Relaxed structures: Y6BiAs2S3

One point defect at a time was put into Y6BiAs2S3: S vacancy (site 1 of 2); As-on-S antisite (site 1 of 2); S vacancy (site 2 of 2). The perfect cell has 36 atoms. Its lattice was held, and the atoms relaxed.

Y6BiAs2S3 (P-1), relaxed in r2SCAN:
{"group": "P-1", "cell": {"a": 4.08, "b": 8.167, "c": 9.1, "alpha": 77.6, "beta": 77.05, "gamma": 90.0}, "sites": [["As", "2i", 0.3326, 0.6654, 0.335], ["Bi", "1a", 0, 0, 0], ["S", "1c", 0, 0.5, 0], ["S", "2i", 0.335, 0.1674, 0.3304], ["Y", "2i", 0.1674, 0.5826, 0.6651], ["Y", "2i", 0.174, 0.0912, 0.6513], ["Y", "2i", 0.4991, 0.7265, 0.0021]]}

Y6BiAs2S3 (P-1), relaxed in PBEsol:
{"group": "P-1", "cell": {"a": 4.025, "b": 8.067, "c": 8.983, "alpha": 77.54, "beta": 77.05, "gamma": 90.0}, "sites": [["As", "2i", 0.3327, 0.666, 0.3348], ["Bi", "1a", 0, 0, 0], ["S", "1c", 0, 0.5, 0], ["S", "2i", 0.3356, 0.1677, 0.3291], ["Y", "2i", 0.1667, 0.584, 0.6665], ["Y", "2i", 0.1748, 0.089, 0.6497], ["Y", "2i", 0.4998, 0.7252, 0.0008]]}

A neutral S vacancy (site 1 of 2) in Y6BiAs2S3 (P-1), 36-atom cell, relaxed in r2SCAN:
{"group": "P-1", "cell": {"a": 9.129, "b": 10.774, "c": 10.774, "alpha": 110.78, "beta": 95.25, "gamma": 114.59}, "sites": [["As", "2i", 0.3344, 0.7781, 0.4437], ["As", "2i", 0.3345, 0.4461, 0.1117], ["As", "2i", 0.3348, 0.1125, 0.7774], ["Bi", "1a", 0, 0, 0], ["Bi", "2i", 0.0027, 0.335, 0.3347], ["S", "2i", 0.1659, 0.0559, 0.3873], ["S", "2i", 0.1671, 0.3905, 0.7213], ["S", "2i", 0.1683, 0.7242, 0.0543], ["S", "2i", 0.499, 0.1651, 0.1655], ["Y", "2i", 0.0897, 0.8702, 0.521], ["Y", "2i", 0.0902, 0.2053, 0.8554], ["Y", "2i", 0.0916, 0.539, 0.1899], ["Y", "2i", 0.272, 0.2549, 0.2551], ["Y", "2i", 0.2726, 0.594, 0.5937], ["Y", "2i", 0.2731, 0.9244, 0.9222], ["Y", "2i", 0.4146, 0.3015, 0.6408], ["Y", "2i", 0.4168, 0.6367, 0.972], ["Y", "2i", 0.4169, 0.9731, 0.3083]]}

A neutral S vacancy (site 1 of 2) in Y6BiAs2S3 (P-1), 36-atom cell, relaxed in PBEsol:
{"group": "P-1", "cell": {"a": 9.016, "b": 10.635, "c": 10.635, "alpha": 110.81, "beta": 95.19, "gamma": 114.62}, "sites": [["As", "2i", 0.3339, 0.1117, 0.7777], ["As", "2i", 0.334, 0.7778, 0.4438], ["As", "2i", 0.3341, 0.4457, 0.1118], ["Bi", "1a", 0, 0, 0], ["Bi", "2i", 0.0017, 0.3348, 0.3343], ["S", "2i", 0.167, 0.0574, 0.3871], ["S", "2i", 0.1681, 0.3913, 0.7204], ["S", "2i", 0.1684, 0.7248, 0.0539], ["S", "2i", 0.4989, 0.1659, 0.1664], ["Y", "2i", 0.0871, 0.8702, 0.5196], ["Y", "2i", 0.0878, 0.2054, 0.8539], ["Y", "2i", 0.0893, 0.5389, 0.1881], ["Y", "2i", 0.2723, 0.2548, 0.2558], ["Y", "2i", 0.2733, 0.5934, 0.5942], ["Y", "2i", 0.275, 0.9243, 0.9239], ["Y", "2i", 0.4135, 0.3006, 0.6411], ["Y", "2i", 0.4152, 0.6371, 0.9709], ["Y", "2i", 0.4153, 0.9729, 0.3067]]}

A neutral As-on-S antisite (site 1 of 2) in Y6BiAs2S3 (P-1), 36-atom cell, relaxed in r2SCAN:
{"group": "P-1", "cell": {"a": 9.129, "b": 10.774, "c": 10.774, "alpha": 110.78, "beta": 95.25, "gamma": 114.59}, "sites": [["As", "1h", 0.5, 0.5, 0.5], ["As", "2i", 0.3339, 0.7798, 0.4437], ["As", "2i", 0.3343, 0.4455, 0.1095], ["As", "2i", 0.3344, 0.112, 0.7779], ["Bi", "1a", 0, 0, 0], ["Bi", "2i", 0.0005, 0.3322, 0.3318], ["S", "2i", 0.1658, 0.3902, 0.7217], ["S", "2i", 0.1663, 0.0555, 0.3872], ["S", "2i", 0.1671, 0.7239, 0.0546], ["S", "2i", 0.4993, 0.8334, 0.8337], ["Y", "2i", 0.0912, 0.2045, 0.856], ["Y", "2i", 0.0914, 0.8713, 0.5232], ["Y", "2i", 0.0915, 0.538, 0.189], ["Y", "2i", 0.2687, 0.5922, 0.5895], ["Y", "2i", 0.2712, 0.2566, 0.254], ["Y", "2i", 0.2725, 0.925, 0.9237], ["Y", "2i", 0.4176, 0.6386, 0.9736], ["Y", "2i", 0.4176, 0.9714, 0.3063], ["Y", "2i", 0.4178, 0.3048, 0.6402]]}

A neutral As-on-S antisite (site 1 of 2) in Y6BiAs2S3 (P-1), 36-atom cell, relaxed in PBEsol:
{"group": "P-1", "cell": {"a": 9.016, "b": 10.635, "c": 10.635, "alpha": 110.81, "beta": 95.19, "gamma": 114.62}, "sites": [["As", "1h", 0.5, 0.5, 0.5], ["As", "2i", 0.3335, 0.7794, 0.4437], ["As", "2i", 0.3336, 0.1114, 0.778], ["As", "2i", 0.334, 0.4453, 0.1096], ["Bi", "1a", 0, 0, 0], ["Bi", "2i", 0.0014, 0.3319, 0.3316], ["S", "2i", 0.1662, 0.391, 0.721], ["S", "2i", 0.1669, 0.0566, 0.3867], ["S", "2i", 0.1672, 0.7245, 0.0541], ["S", "2i", 0.4989, 0.8332, 0.8335], ["Y", "2i", 0.0891, 0.2047, 0.8546], ["Y", "2i", 0.0894, 0.8714, 0.5216], ["Y", "2i", 0.0895, 0.538, 0.1876], ["Y", "2i", 0.2689, 0.5926, 0.5911], ["Y", "2i", 0.2724, 0.2554, 0.2541], ["Y", "2i", 0.274, 0.9248, 0.9251], ["Y", "2i", 0.416, 0.6388, 0.9725], ["Y", "2i", 0.4161, 0.3041, 0.6397], ["Y", "2i", 0.4163, 0.9716, 0.3052]]}

A neutral S vacancy (site 2 of 2) in Y6BiAs2S3 (P-1), 36-atom cell, relaxed in r2SCAN:
35
Lattice="1.8097 -4.0796 -7.9641 8.868 6.1194 0.0112 8.868 -6.1194 0.0112" pbc="T T T"
Bi 1.826 -4.073 -7.958
Bi 10.639 -6.101 -7.935
Bi 10.634 -2.063 -7.93
Y 4.755 -4.076 -7.274
Y 13.593 -6.141 -7.232
Y 13.591 -2.024 -7.237
S 16.308 -2.054 -6.61
S 7.439 0.015 -6.634
Y 10.215 -8.155 -5.768
Y 10.216 0.002 -5.775
Y 10.27 -4.084 -5.732
As 13.051 -4.082 -5.279
As 4.185 -2.05 -5.3
As 13.054 0.011 -5.296
Y 6.962 -6.159 -4.612
Y 15.817 -4.089 -4.635
Y 6.962 -1.991 -4.621
S 9.776 -6.132 -3.954
S 9.77 -2.026 -3.966
S 9.768 2.036 -3.97
Y 12.579 -2.025 -3.311
Y 3.72 -0.014 -3.303
Y 12.596 2.039 -3.316
As 6.504 -4.084 -2.677
As 15.373 -2.034 -2.654
As 6.506 -0.002 -2.652
Y 9.349 -4.066 -2.159
Y 9.347 0.002 -2.15
Y 9.364 4.063 -2.137
S 12.082 -4.061 -1.339
S 3.222 -2.054 -1.343
S 12.102 0.002 -1.313
Y 5.917 -2.098 -0.758
Y 5.912 2.088 -0.765
Y 14.808 0.008 -0.695

A neutral S vacancy (site 2 of 2) in Y6BiAs2S3 (P-1), 36-atom cell, relaxed in PBEsol:
35
Lattice="1.7913 -4.0253 -7.8657 8.7549 6.038 0.0058 8.7549 -6.038 0.0058" pbc="T T T"
Bi 1.803 -4.02 -7.858
Bi 10.509 -6.019 -7.844
Bi 10.504 -2.036 -7.838
Y 13.44 -6.055 -7.168
Y 4.697 -4.022 -7.196
Y 13.439 -1.999 -7.172
S 7.357 0.007 -6.554
S 16.113 -2.02 -6.539
Y 10.07 -8.044 -5.689
Y 10.144 -4.03 -5.656
Y 10.071 0 -5.695
As 12.89 -4.026 -5.222
As 4.134 -2.022 -5.24
As 12.89 0.01 -5.243
Y 6.887 -6.088 -4.563
Y 15.639 -4.033 -4.6
Y 6.886 -1.954 -4.569
S 9.65 -6.046 -3.912
S 9.644 -2.004 -3.924
S 9.647 2.01 -3.927
Y 12.405 -1.997 -3.264
Y 3.658 -0.011 -3.252
Y 12.419 2.009 -3.271
As 6.426 -4.033 -2.65
As 15.18 -2.006 -2.627
As 6.426 -0.001 -2.615
Y 9.248 -4.013 -2.147
Y 9.247 0.004 -2.142
Y 9.262 4.009 -2.129
S 11.925 -4.013 -1.323
S 3.178 -2.02 -1.325
S 11.938 0.001 -1.306
Y 5.829 2.07 -0.753
Y 5.833 -2.082 -0.747
Y 14.598 0.007 -0.678
